Cu2SiSe4 (I-42m)

The starting structure is a calculated one from the Alexandria database (agm002187338).

How was it computed?
Structure relaxed by r2SCAN in our DFT code. Also run on that structure: the hybrid HSE06 (our DFT code). Relaxed separately: PBEsol (our DFT code) and the machine-learned potential PET-OMat-S.

Computing times, on virtual CPUs of a shared AMD EPYC server
Method | k-points | One run
r2SCAN (our DFT code) | 10×10×10 | 1.7 min on 2 CPUs
r2SCAN (VASP) | 10×10×10 | not given
PBEsol (our DFT code) | 10×10×10 | 2 min on 1 CPU
r2SCAN+SOC (our DFT code) | 10×10×10 | 3.8 min on 2 CPUs
HSE06 (our DFT code) | 10×10×10 | 2 min on 16 CPUs
PET-OMat-S | n/a | under 1 s on 1 CPU
PBEsol+DMFT (w2dynamics) | 8×8×8 | not given
One run is the wall time to compute the 7-atom cell from scratch, at fixed geometry with those k-points, plus any analysis of its bands, orbitals and charges, which differs between methods. DMFT's k-points and times are for primitive cells, which can have fewer atoms, and one run covers its bands and all the iterations of its loop.

HSE06 tends to make a metal's bands too wide and its moments too large, so a GGA is often nearer to measurement. The density of states is a broadened average over interpolated bands, and can be 20% or more from the value at the Fermi level itself.

Where are the atoms?
data_Cu2SiSe4
_symmetry_space_group_name_H-M 'I-42m'
_symmetry_Int_Tables_number 121
_cell_length_a 5.437
_cell_length_b 5.437
_cell_length_c 10.461
_cell_angle_alpha 90
_cell_angle_beta 90
_cell_angle_gamma 90
loop_
_atom_site_label
_atom_site_fract_x
_atom_site_fract_y
_atom_site_fract_z
Si1 0 0 0
Cu1 0 0.5 0.25
Se1 0.2516 0.2516 0.1174

What does the calculation predict?
Property | r2SCAN | HSE06 | PBEsol | PET-OMat-S
Formation energy (eV/atom) | −0.289 | n/a | −0.215 | −0.227
Volume per atom (Å³) | 22.08 | n/a | 21.08 | 22.73
Bulk modulus (GPa) | n/a | n/a | 42 | 36
Density of states at E_F (states/eV per atom) | 0.80 | 0.68 | 0.73 | n/a
Shear modulus (GPa) | n/a | n/a | 13 | 11
Debye temperature from elasticity (K) | n/a | n/a | 190 | 179
Highest phonon at Γ (cm⁻¹) | n/a | n/a | 393 | 381

It has no band gap in r2SCAN, and the states at the Fermi level are mainly Se p and Cu d. It has none in HSE06 either. Dynamical mean-field theory (PBEsol+DMFT in w2dynamics; U = 9.4 eV and J = 0.98 eV on Cu d; a static U of 3 eV on Se p) describes the paramagnet at 600 K. Such results depend on U and J, and some true Mott insulators stay metals. The paramagnet is a Fermi liquid. It has a mass enhancement of 1.0 and no large unscreened d moment.

What is known of its stability?
At 0 K, PBEsol finds no imaginary vibration at the zone centre.